Ca4Au4Bi3As (Imm2)

This crystal was derived from CaAuAs (P63mc) by replacing 75% of the As by P in an ordered pattern, then replacing P by Bi.

How was it computed?
The DFT code relaxed the cell in r2SCAN, with the DFT code's soft PAW datasets, plane waves to 500 eV, Gaussian smearing of 0.1 eV. A copy was also relaxed with the hybrid HSE06 and PBEsol.

Computing times, on virtual CPUs of a shared AMD EPYC server
Method | k-points | One run
r2SCAN | 7×7×7 | 2.9 min on 2 CPUs
PBEsol | 7×7×7 | 3.3 min on 1 CPU
r2SCAN+SOC | 7×7×7 | 5.1 min on 16 CPUs
HSEsol+SOC | 4×4×4 | 4.5 min on 16 CPUs
HSE06 | 7×7×7 | 1.7 min on 16 CPUs
One run is the wall time to compute the 12-atom cell from scratch, at fixed geometry with those k-points, plus any analysis of its bands, orbitals and charges, which differs between methods.

A machine-learned potential finds that this structure, once disturbed, distorts and gains at least 20 meV per atom. HSE06 tends to make a metal's bands too wide and its moments too large, so a GGA is often nearer to measurement. The density of states is a broadened average over interpolated bands, and can be 20% or more from the value at the Fermi level itself.

Where are the atoms?
The crystal is orthorhombic (Imm2). Its primitive cell in fractional coordinates:
a, b, c = 4.667, 8.214, 9.296 Å; α, β, γ = 116.22°, 104.54°, 90°
Ca 0.0025 0.0365 0.005
Ca 0.5001 0.4787 0.0001
Ca 0.749 0.7277 0.4981
Ca 0.2466 0.2807 0.4932
Bi 0.6246 0.9581 0.2491
Bi 0.3721 0.0347 0.7442
Bi 0.877 0.5396 0.754
As 0.1246 0.4563 0.2491
Au 0.8272 0.1583 0.6543
Au 0.4219 0.7531 0.8439
Au 0.1246 0.7632 0.2491
Au 0.6246 0.3079 0.2491

What does the calculation predict?
Formation energy (eV/atom): r2SCAN gives −0.777, HSE06 gives −0.747, PBEsol gives −0.701
Volume per atom (Å³): r2SCAN gives 25.57, HSE06 gives 25.79, PBEsol gives 24.72
Density of states within 0.4 eV of E_F (states/eV per atom): r2SCAN gives 0.17, HSE06 gives 0.11, PBEsol gives 0.22
Highest phonon at Γ (cm⁻¹): r2SCAN gives 205, PBEsol gives 208

It has no band gap in r2SCAN. It has none in HSE06 either.

What is known of its stability?
At 0 K, r2SCAN finds it unstable, with imaginary vibration at the zone centre (down to 46i cm⁻¹).